Relaxed structures: Hf5Pt3

One point defect at a time was put into Hf5Pt3: Hf vacancy (4-fold site); Hf vacancy (15-fold site). The perfect cell has 32 atoms. Its lattice was held, and the atoms relaxed.

A neutral Hf vacancy (4-fold site) in Hf5Pt3 (I4/mcm), 32-atom cell, relaxed in r2SCAN:
{"group": "C2/m", "cell": {"a": 9.597, "b": 13.678, "c": 9.597, "beta": 90.0}, "sites": [["Hf", "2b", 0, 0.5, 0], ["Hf", "2c", 0, 0, 0.5], ["Hf", "2d", 0, 0.5, 0.5], ["Hf", "8j", 0.0814, 0.3481, 0.2546], ["Hf", "8j", 0.0894, 0.1556, 0.7606], ["Hf", "8j", 0.2288, 0.154, 0.0863], ["Hf", "8j", 0.2439, 0.1532, 0.4152], ["Pt", "4g", 0, 0.2632, 0], ["Pt", "4h", 0, 0.2555, 0.5], ["Pt", "4i", 0.088, 0, 0.2354], ["Pt", "4i", 0.1266, 0.5, 0.7526], ["Pt", "4i", 0.2351, 0, 0.9054], ["Pt", "4i", 0.2464, 0, 0.6205]]}

A neutral Hf vacancy (4-fold site) in Hf5Pt3 (I4/mcm), 32-atom cell, relaxed in PBEsol:
{"group": "C2/m", "cell": {"a": 9.545, "b": 13.528, "c": 9.545, "beta": 90.0}, "sites": [["Hf", "2b", 0, 0.5, 0], ["Hf", "2c", 0, 0, 0.5], ["Hf", "2d", 0, 0.5, 0.5], ["Hf", "8j", 0.0816, 0.3495, 0.2545], ["Hf", "8j", 0.0906, 0.1578, 0.7596], ["Hf", "8j", 0.2272, 0.1543, 0.0862], ["Hf", "8j", 0.2423, 0.1532, 0.4143], ["Pt", "4g", 0, 0.266, 0], ["Pt", "4h", 0, 0.2558, 0.5], ["Pt", "4i", 0.0851, 0, 0.2312], ["Pt", "4i", 0.13, 0.5, 0.7533], ["Pt", "4i", 0.2304, 0, 0.9045], ["Pt", "4i", 0.2457, 0, 0.6213]]}

A neutral Hf vacancy (15-fold site) in Hf5Pt3 (I4/mcm), 32-atom cell, relaxed in r2SCAN:
31
Lattice="-3.3929 3.3929 6.8391 3.3929 -3.3929 6.8391 6.7859 6.7859 0" pbc="T T T"
Hf 3.115 3.502 0.525
Hf 4.712 5.81 2.058
Hf 2.17 0.919 2.174
Pt 3.418 3.229 3.354
Pt -0.047 0.138 3.481
Hf 2.203 5.596 4.207
Hf 2.232 -1.161 4.621
Hf 5.575 4.483 4.727
Hf 4.411 7.804 4.687
Hf 1.262 2.344 4.837
Hf 4.482 1.089 4.851
Pt 1.262 4.655 6.602
Hf 6.633 6.851 6.703
Hf 3.458 10.026 6.703
Pt 4.23 -1.048 6.828
Pt 2.345 0.837 6.828
Pt -0.751 2.642 6.787
Pt 5.99 2.598 6.778
Pt 4.176 5.691 6.757
Pt 2.298 7.569 6.757
Pt 7.909 4.516 6.869
Hf 3.502 3.115 7.364
Hf 5.81 4.712 8.897
Hf 4.471 7.864 8.947
Hf 2.405 -0.988 8.971
Hf 0.919 2.17 9.013
Hf 2.294 5.687 8.961
Pt 3.229 3.418 10.193
Pt 0.138 -0.047 10.321
Hf 4.483 5.575 11.566
Hf 2.344 1.262 11.676

A neutral Hf vacancy (15-fold site) in Hf5Pt3 (I4/mcm), 32-atom cell, relaxed in PBEsol:
31
Lattice="-3.3747 3.3747 6.7638 3.3747 -3.3747 6.7638 6.7494 6.7494 0" pbc="T T T"
Hf 3.101 3.483 0.516
Hf 4.692 5.787 2.039
Hf 2.18 0.921 2.139
Pt 3.392 3.229 3.324
Pt -0.038 0.145 3.451
Hf 2.197 5.572 4.178
Hf 2.218 -1.156 4.553
Hf 4.379 7.753 4.641
Hf 5.556 4.445 4.665
Hf 4.458 1.083 4.796
Hf 1.249 2.33 4.774
Pt 1.238 4.612 6.556
Hf 6.587 6.809 6.615
Hf 3.434 9.962 6.615
Pt -0.747 2.628 6.711
Pt 5.969 2.595 6.718
Pt 4.132 5.646 6.67
Pt 2.271 7.507 6.67
Pt 4.197 -1.044 6.757
Pt 2.331 0.822 6.757
Pt 7.872 4.497 6.79
Hf 3.483 3.101 7.28
Hf 5.787 4.692 8.803
Hf 4.436 7.811 8.832
Hf 2.405 -0.969 8.902
Hf 0.921 2.18 8.903
Hf 2.287 5.662 8.885
Pt 3.229 3.392 10.088
Pt 0.145 -0.038 10.214
Hf 4.445 5.556 11.428
Hf 2.33 1.249 11.538
